Tetragonal UPTe from first principles

This crystal was built from UAsS (P4/nmm) by replacing As by P, then replacing S by Te.

PBEsol: plane-wave DFT (our DFT code), gave the structure
HSE06: hybrid DFT (our DFT code), relaxed for itself

Computing times, on virtual CPUs of a shared AMD EPYC server
Method | k-points | One run
PBEsol (our DFT code) | 9×9×5 | 82 s on 1 CPU
HSE06 (our DFT code) | 7×7×4 | 2.1 min on 16 CPUs
One run is the wall time to compute the 6-atom cell from scratch, at fixed geometry with those k-points, plus any analysis of its bands, orbitals and charges, which differs between methods.

A machine-learned potential finds that this structure, once disturbed, distorts and gains at least 30 meV per atom. The formation energy's elemental references include orthorhombic P. In compounds of U, Np and Pu the orbital moment opposes the spin and is usually the larger, so a spin moment doesn't compare with a measured moment. Several 5f metals to which DFT gives moments, such as δ-Pu and UAl2, really have no magnetic order. Spin-orbit coupling is strong in a 5f shell, and a method leaves it out unless its name or settings say otherwise. PBEsol: Without a Hubbard U, the 5f levels lie too near the Fermi level, and PBEsol's volumes for magnetic 5f compounds are typically 4 to 5% below the measured ones. HSE06: A partly filled 5f shell can settle in one of several states, which need not be the lowest, nor the same in every cell. HSE06 tends to make a metal's bands too wide and its moments too large, so a GGA is often nearer to measurement. Bulk UPTe was computed with parallel spins. At its relaxed geometry under PBEsol, the lower of two antiparallel starts ends about 20 meV per magnetic atom higher, and no other order was tried.

The crystal is tetragonal (P4/nmm). Its primitive cell in extended XYZ format, in Å:
6
Lattice="4.0855 0 0 0 4.0855 0 0 0 8.0763" pbc="T T T"
Te 0 2.043 3
Te 2.043 0 5.076
P 2.043 2.043 0
P 0 0 0
U 0 2.043 6.266
U 2.043 0 1.811

Property | Method and value
Formation energy (eV/atom) | PBEsol gives −0.625
Spin moment per atom (μB) | PBEsol gives 0.53, HSE06 gives 0.69
Volume per atom (Å³) | PBEsol gives 22.47
Bulk modulus (GPa) | PBEsol gives 87

It has no band gap in PBEsol, and the states at the Fermi level are mainly U f. It has none in HSE06 either. r2SCAN in our DFT code has no result, as its electronic state failed the program's own checks.

A sample of this composition has been made, with a cell that fits I4/mmm (quoted by Zygmunt et al., 1974).

At 0 K, PBEsol finds no imaginary vibration at the zone centre, though N12 in the program VASP finds almost no stiffness against one strain.